Relaxed structures: LaNbO4

In LaNbO4, every La atom was replaced by Sc, V or Lu. Each began in the structure of LaNbO4, and the atoms and the lattice relaxed within its symmetry.

LaNbO4 (Cmmm), unstable to distortion according to a learned potential, relaxed in PBEsol (VASP):
{"group": "Cmmm", "cell": {"a": 7.212, "b": 7.378, "c": 3.275}, "sites": [["La", "2a", 0, 0, 0], ["Nb", "2c", 0, 0.5, 0.5], ["O", "4h", 0.2325, 0, 0.5], ["O", "4i", 0, 0.3289, 0]]}

LuNbO4 (Cmmm), unstable to distortion according to a learned potential, relaxed in PBEsol (VASP):
{"group": "Cmmm", "cell": {"a": 6.829, "b": 7.0, "c": 3.185}, "sites": [["Lu", "2a", 0, 0, 0], ["Nb", "2c", 0, 0.5, 0.5], ["O", "4h", 0.216, 0, 0.5], ["O", "4i", 0, 0.3189, 0]]}

LuNbO4 (Cmmm), held on the lattice of LaNbO4, relaxed in PBEsol (VASP):
{"group": "Cmmm", "cell": {"a": 7.212, "b": 7.377, "c": 3.275}, "sites": [["Lu", "2a", 0, 0, 0], ["Nb", "2c", 0, 0.5, 0.5], ["O", "4h", 0.219, 0, 0.5], ["O", "4i", 0, 0.3262, 0]]}
